Relaxed structures: VRu

In VRu, every Ru atom was replaced by Mn or Fe. Each began in the structure of VRu, and the atoms and the lattice relaxed within its symmetry.

VMn (Pm-3m), relaxed in LDA (GPAW):
{"group": "Pm-3m", "cell": {"a": 2.813}, "sites": [["Mn", "1a", 0, 0, 0], ["V", "1b", 0.5, 0.5, 0.5]]}

VFe (Pm-3m), spin-polarized, relaxed in LDA (GPAW):
{"group": "Pm-3m", "cell": {"a": 2.81}, "sites": [["Fe", "1a", 0, 0, 0], ["V", "1b", 0.5, 0.5, 0.5]]}

VFe (Pm-3m), held on the lattice of VRu, spin-polarized, relaxed in LDA (GPAW):
{"group": "Pm-3m", "cell": {"a": 2.948}, "sites": [["Fe", "1a", 0, 0, 0], ["V", "1b", 0.5, 0.5, 0.5]]}
